Relaxed structures: MgCdZn4O6

The amount of N in MgCdZn4O6 was varied, by putting it in place of one O atom (site 6 of 6) in cells of 36 and 12 atoms. In each cell the atoms and the lattice relaxed.

N substituting for O (site 6 of 6) in MgCdZn4O6 (P3m1), 5.56% N, spin-polarized, relaxed in PBEsol (VASP):
{"group": "P31m", "cell": {"a": 5.662, "c": 16.218}, "sites": [["Cd", "3c", 0, 0.6665, 0.6708], ["Mg", "1a", 0, 0, 0.0037], ["Mg", "2b", "1/3", "2/3", 0.0065], ["N", "1a", 0, 0, 0.1303], ["O", "1a", 0, 0, 0.6074], ["O", "2b", "1/3", "2/3", 0.1287], ["O", "2b", "1/3", "2/3", 0.6072], ["O", "3c", 0, 0.3331, 0.4483], ["O", "3c", 0, 0.3351, 0.9673], ["O", "3c", 0, 0.6646, 0.2887], ["O", "3c", 0, 0.6673, 0.8062], ["Zn", "1a", 0, 0, 0.4878], ["Zn", "2b", "1/3", "2/3", 0.4875], ["Zn", "3c", 0, 0.3315, 0.3268], ["Zn", "3c", 0, 0.3343, 0.8464], ["Zn", "3c", 0, 0.6742, 0.166]]}

N substituting for O (site 6 of 6) in MgCdZn4O6 (P3m1), 16.7% N, relaxed in PBEsol (VASP):
12
Lattice="1.6238 -2.8125 0 1.6238 2.8125 0 0 0 16.4081" pbc="T T T"
O 1.624 -0.938 0.589
Zn 1.624 -0.938 2.537
O 1.624 0.938 3.218
Cd 1.624 0.938 5.4
O 0 0 6.456
Zn 0 0 8.392
O 1.624 -0.938 9.043
Zn 1.624 -0.938 11.018
O 1.624 0.938 11.636
Zn 1.624 0.938 13.648
N 0 0 14.269
Mg 0 0 16.344
